Relaxed structures: La4P3F

In La4P3F, one P atom in 12 (site 1 of 2) was replaced by B or O. All runs used one cell of 32 atoms, in which the atoms and the lattice relaxed.

B substituting for P (site 1 of 2) in La4P3F (Cmmm), 1 in 12, relaxed in r2SCAN:
{"group": "Fmmm", "cell": {"a": 8.425, "b": 16.793, "c": 23.559}, "sites": [["B", "4a", 0, 0, 0], ["F", "8h", 0, 0.2215, 0], ["F", "8i", 0, 0, 0.2546], ["La", "8i", 0, 0, 0.1222], ["La", "8i", 0, 0, 0.375], ["La", "16k", 0.25, 0.1278, 0.25], ["La", "16m", 0, 0.2494, 0.1243], ["La", "16o", 0.2272, 0.1152, 0], ["P", "4b", 0, 0, 0.5], ["P", "8c", 0, 0.25, 0.25], ["P", "32p", 0.2494, 0.1253, 0.3746]]}

B substituting for P (site 1 of 2) in La4P3F (Cmmm), 1 in 12, relaxed in PBEsol:
{"group": "Fmmm", "cell": {"a": 8.307, "b": 16.535, "c": 23.227}, "sites": [["B", "4b", 0, 0, 0.5], ["F", "8h", 0, 0.2231, 0.5], ["F", "8i", 0, 0, 0.2456], ["La", "8i", 0, 0, 0.1256], ["La", "8i", 0, 0, 0.3773], ["La", "16k", 0.25, 0.1268, 0.25], ["La", "16m", 0, 0.2495, 0.3765], ["La", "16o", 0.2289, 0.1164, 0.5], ["P", "4a", 0, 0, 0], ["P", "8c", 0, 0.25, 0.25], ["P", "32p", 0.2494, 0.1253, 0.1254]]}

B substituting for P (site 1 of 2) in La4P3F (Cmmm), 1 in 12, relaxed in HSE06:
{"group": "Fmmm", "cell": {"a": 8.386, "b": 16.796, "c": 23.543}, "sites": [["B", "4a", 0, 0, 0], ["F", "8h", 0, 0.2205, 0], ["F", "8i", 0, 0, 0.2558], ["La", "8i", 0, 0, 0.1213], ["La", "8i", 0, 0, 0.3754], ["La", "16k", 0.25, 0.1291, 0.25], ["La", "16m", 0, 0.2493, 0.1255], ["La", "16o", 0.2273, 0.1148, 0], ["P", "4b", 0, 0, 0.5], ["P", "8c", 0, 0.25, 0.25], ["P", "32p", 0.2494, 0.1252, 0.3748]]}

O substituting for P (site 1 of 2) in La4P3F (Cmmm), 1 in 12, relaxed in r2SCAN:
{"group": "Fmmm", "cell": {"a": 8.354, "b": 16.824, "c": 23.289}, "sites": [["F", "8h", 0, 0.2197, 0], ["F", "8i", 0, 0, 0.2446], ["La", "8i", 0, 0, 0.1279], ["La", "8i", 0, 0, 0.3761], ["La", "16k", 0.25, 0.1283, 0.25], ["La", "16m", 0, 0.2497, 0.1223], ["La", "16o", 0.2193, 0.1077, 0], ["O", "4a", 0, 0, 0], ["P", "4b", 0, 0, 0.5], ["P", "8c", 0, 0.25, 0.25], ["P", "32p", 0.2485, 0.1248, 0.1241]]}

O substituting for P (site 1 of 2) in La4P3F (Cmmm), 1 in 12, relaxed in PBEsol:
{"group": "Fmmm", "cell": {"a": 8.234, "b": 16.584, "c": 22.979}, "sites": [["F", "8h", 0, 0.2218, 0], ["F", "8i", 0, 0, 0.2447], ["La", "8i", 0, 0, 0.1276], ["La", "8i", 0, 0, 0.3754], ["La", "16k", 0.25, 0.1274, 0.25], ["La", "16m", 0, 0.2498, 0.1218], ["La", "16o", 0.2189, 0.1082, 0], ["O", "4a", 0, 0, 0], ["P", "4b", 0, 0, 0.5], ["P", "8c", 0, 0.25, 0.25], ["P", "32p", 0.2488, 0.1249, 0.1243]]}

O substituting for P (site 1 of 2) in La4P3F (Cmmm), 1 in 12, relaxed in HSE06:
{"group": "Fmmm", "cell": {"a": 8.311, "b": 16.842, "c": 23.287}, "sites": [["F", "8h", 0, 0.2168, 0], ["F", "8i", 0, 0, 0.2422], ["La", "8i", 0, 0, 0.1284], ["La", "8i", 0, 0, 0.3775], ["La", "16k", 0.25, 0.1298, 0.25], ["La", "16m", 0, 0.2495, 0.1236], ["La", "16o", 0.2195, 0.1069, 0], ["O", "4a", 0, 0, 0], ["P", "4b", 0, 0, 0.5], ["P", "8c", 0, 0.25, 0.25], ["P", "32p", 0.2485, 0.1248, 0.1241]]}
